Computed properties of CuAl2O2S2 (Imma)

The starting structure is that of MnAl2O4 (Fd-3m), with half of the O replaced by S and Mn replaced by Cu in one ordered arrangement.

The geometry is from PBEsol (VASP, 520 eV cutoff) under symmetry constraints. Values from the machine-learned potential SevenNet-l3i5 follow a separate relaxation.

Computing times, on virtual CPUs of a shared server
Method | k-points | One run
PBEsol (VASP) | 7×7×7 | 3.2 min on 4 CPUs
SevenNet-l3i5 | n/a | 1.1 s on 1 CPU
One run is the wall time to compute the 14-atom cell from scratch, at fixed geometry with those k-points, plus any analysis of its bands, orbitals and charges, which differs between methods.

The density of states is a broadened average over interpolated bands, and can be 20% or more from the value at the Fermi level itself. The formation energy's elemental references include the S8 molecule. The k-mesh alone can make changes of about 3% in the density of states, so its trend here is hardly resolved.

The crystal is orthorhombic (Imma). Its primitive cell in extended XYZ format, in Å:
14
Lattice="3.5853 4.236 -2.9704 -3.5853 4.236 2.9704 3.5853 -4.236 2.9704" pbc="T T T"
O 3.02 -1.807 2.97
O -0.565 1.807 2.97
O 0.565 6.043 0
O 4.15 2.429 0
Al 1.793 -2.118 1.485
Al -1.793 2.118 1.485
Al 0 0 2.97
Al 0 4.236 0
S 1.793 0.364 1.435
S -1.793 4.6 1.535
S 5.378 -0.364 1.435
S 1.793 3.872 1.535
Cu 1.793 2.01 0
Cu 1.793 2.226 2.97

Formation energy (eV/atom): PBEsol gives −1.501, SevenNet-l3i5 gives −1.442
Volume per atom (Å³): PBEsol gives 12.89, SevenNet-l3i5 gives 12.87
Bulk modulus (GPa): SevenNet-l3i5 gives 101
Density of states within 0.4 eV of E_F (states/eV per atom): PBEsol gives 0.27

It has no band gap in PBEsol, and the states at the Fermi level are mainly Cu d and S p.

At 0 K, SevenNet-l3i5 finds no imaginary vibration at the zone centre.